Monoclinic KLaC4 from first principles

This crystal was derived from CsScC4 (C2; itself made from SrC2 by substitution) by replacing Cs by K, then replacing Sc by La.

GPAW relaxed the cell in PBEsol, with GPAW's PBE PAW data sets, plane waves to 550 eV, Gaussian smearing of 0.02 eV. That geometry also served for rSCAN (VASP). A copy was also relaxed with the machine-learned potential PET-OMat-S.

Computing times, on virtual CPUs of a shared server
Method | k-points | One run
PBEsol (GPAW) | 7×7×4 | 2.3 min on 2 CPUs
rSCAN (VASP) | 7×7×4 | not given
PET-OMat-S | n/a | under 1 s on 1 CPU
One run is the wall time to compute the 6-atom cell from scratch, at fixed geometry with those k-points, plus any analysis of its bands, orbitals and charges, which differs between methods.

The formation energy's elemental references include diamond-cubic C.

The crystal is monoclinic (C2). Its primitive cell in POSCAR format:
KLaC4
1.0
3.4652 -2.4443 0.0031
3.4652 2.4443 0.0031
-2.3371 0 7.0732
C La K
4 1 1
Direct
0.3483 0.0856 0.1764
0.9144 0.6517 0.8236
0.1239 0.3778 0.7619
0.6222 0.8761 0.2381
0.7033 0.2967 0
0.2879 0.7121 0.5

Method | Band gap (eV) | Formation energy (eV/atom) | Volume per atom (Å³)
PBEsol | 2.40 | 0.314 | 19.98
PET-OMat-S | n/a | 0.138 | 20.97
rSCAN | 2.82 | n/a | n/a

In PBEsol the gap is direct; the valence edge is mainly C p; the conduction edge is mainly La d and C p.

At 0 K, PET-OMat-S finds it unstable against strain. In PBEsol it is unstable against its elements.